Relaxed structures: NbMoS3Se

The amount of Cl in a sheet of NbMoS3Se was varied, by putting it in place of one S atom (site 1 of 3) in cells of 36, 24 and 12 atoms. In each cell the atoms and the in-plane lattice relaxed.

Cl substituting for S (site 1 of 3) in a sheet of NbMoS3Se, 5.56% Cl, relaxed in PBE (GPAW):
36
Lattice="11.4653 0 0 -5.7327 9.9243 0 0 0 16.2685" pbc="T T F"
Se 6.667 1.641 6.494
Se 0.939 1.667 6.481
Se 6.658 4.946 6.488
Se 0.925 4.979 6.488
Se 0.934 8.284 6.494
Se 6.672 8.258 6.481
S 9.588 0 6.635
S -1.891 3.309 6.647
S 3.821 3.302 6.639
S -1.912 6.623 6.639
S 3.842 6.615 6.647
S 3.835 0 6.712
Mo 5.733 0 8.195
Mo 11.453 0 8.175
Nb 8.654 1.643 8.204
Nb 2.88 1.682 8.199
Mo -0.026 3.319 8.185
Mo 5.686 3.289 8.182
Nb -2.833 4.966 8.202
Nb 2.899 4.959 8.202
Mo -0.047 6.635 8.182
Mo 5.706 6.606 8.185
Nb -2.853 8.242 8.199
Nb 2.921 8.281 8.204
S 0.923 1.662 9.684
S 6.674 1.656 9.682
S -1.88 3.31 9.75
S 6.653 4.944 9.677
S 0.92 4.98 9.677
S 3.853 6.614 9.75
S 0.941 8.268 9.682
S 6.656 8.262 9.684
S 9.609 0 9.755
S 3.839 3.306 9.76
S -1.893 6.618 9.76
Cl 3.841 0 9.854

Cl substituting for S (site 1 of 3) in a sheet of NbMoS3Se, 8.33% Cl, relaxed in PBE (GPAW):
24
Lattice="-5.7297 6.6118 0 -5.7297 -6.6118 0 0 0 16.2685" pbc="T T F"
Se -4.794 -4.943 6.479
Se -4.795 -1.635 6.49
Se -4.795 1.635 6.49
Se -4.794 4.943 6.479
S -7.632 -3.302 6.639
S -1.884 0 6.638
S -7.632 3.302 6.639
S -7.63 0 6.702
Mo -5.766 -3.284 8.181
Nb -8.583 -1.68 8.194
Nb -2.818 -1.649 8.204
Mo -5.738 0 8.191
Mo -0.016 0 8.174
Nb -2.818 1.649 8.204
Nb -8.583 1.68 8.194
Mo -5.766 3.284 8.181
S -4.81 -4.945 9.678
S -4.792 -1.648 9.684
S -4.792 1.648 9.684
S -4.81 4.945 9.678
S -7.613 -3.302 9.754
S -1.862 0 9.751
S -7.613 3.302 9.754
Cl -7.628 0 9.852

Cl substituting for S (site 1 of 3) in a sheet of NbMoS3Se, 16.7% Cl, relaxed in PBE (GPAW):
12
Lattice="5.7206 3.2995 0 -5.7206 3.2995 0 0 0 16.2685" pbc="T T F"
Se 0.936 1.663 6.475
Se 0.936 4.936 6.475
S 3.812 3.3 6.626
S -1.888 3.3 6.69
Nb 2.877 1.676 8.192
Mo 0.002 3.3 8.188
Mo 5.692 3.3 8.166
Nb 2.877 4.923 8.192
S 0.93 1.644 9.682
S 0.93 4.955 9.682
Cl -1.881 3.3 9.839
S 3.845 3.3 9.75
